Crystal record: BaZn2Ni (R3m)

This crystal was derived from BaIr2Ni (R3m) by replacing Ir by Zn.

r2SCAN: meta-GGA DFT (our DFT code), gave the structure
HSE06: hybrid DFT (our DFT code), relaxed for itself

Computing times, on virtual CPUs of a shared AMD EPYC server
Method | k-points | One run
r2SCAN (our DFT code) | 11×11×11 | 87 s on 1 CPU
r2SCAN+SOC (our DFT code) | 11×11×11 | 2 min on 8 CPUs
OFR2 (VASP) | 11×11×11 | not given
HSEsol (our DFT code) | 9×9×9 | 77 s on 6 CPUs
HSE06 (our DFT code) | 9×9×9 | 65 s on 6 CPUs
PBEsol+DMFT (w2dynamics) | 10×10×10 | not given
One run is the wall time to compute the 4-atom cell from scratch, at fixed geometry with those k-points, plus any analysis of its bands, orbitals and charges, which differs between methods. DMFT's k-points and times are for primitive cells, which can have fewer atoms, and one run covers its bands and all the iterations of its loop.

The properties listed below are for a state with no moment on Ni. The plasma energy is the unscreened one, from the bands' slopes on the Fermi surface, which was sampled on a fine grid of its own, and not on the k-mesh. It is not the plasmon's energy, which is shifted by transitions between bands. Among metals that have been measured, Drude fits to optical data mostly come within 10% of such values for simple and noble metals. They are up to about 40% lower for transition metals and their compounds, and lower still for strongly correlated ones. The mean over directions is a root mean square, and can be far from the value in any one direction: here the values in the basal plane and along c differ by a factor of up to 1.7. The product ρλ of resistivity and mean free path follows from the Fermi surface alone, which was sampled on a fine grid of its own, and not on the k-mesh. It assumes one mean free path λ for all electrons, and gives neither ρ nor λ by itself. The smaller it is, the less resistivity a thin film's or wire's surfaces add. As a guide to real films it is rough: among metals that have been measured, fits to resistivity against thickness match it for some, and are larger for most, at times tenfold. The mean over directions is a harmonic one, and can be far from the value in any one direction: here the values in the basal plane and along c differ by a factor of up to 2.0. HSE06 tends to make a metal's bands too wide and its moments too large, so a GGA is often nearer to measurement.

The crystal is trigonal, R3m (No. 160, hexagonal axes), with a = 4.299 Å, c = 16.868 Å. Its sites are Ni 3a (0, 0, 0.8229); Ba 3a (0, 0, 0.0043); Zn 3a (0, 0, 0.4945), 3a (0, 0, 0.1901).

Formation energy (eV/atom): r2SCAN gives −0.198, HSE06 gives −0.181
Volume per atom (Å³): r2SCAN gives 22.49, HSE06 gives 23.17
Drude plasma energy (mean over directions), in eV: r2SCAN gives 4.67
Resistivity times mean free path, ρλ (mean over directions), in 10⁻¹⁶ Ω m²: r2SCAN gives 13.5

It has no band gap in r2SCAN. It has none in HSEsol or HSE06 either. Local-orbital LDA in the program SIESTA disagrees on the volume per atom, giving 20.16 Å³. Dynamical mean-field theory (PBEsol+DMFT in w2dynamics; U = 8.5 eV and J = 0.93 eV on Ni d) describes the paramagnet at 600 K. Such results depend on U and J. The paramagnet is a Fermi liquid. It has a mass enhancement of 1.1 and no large unscreened d moment.

At 0 K, HSE06 finds no imaginary vibration at the zone centre.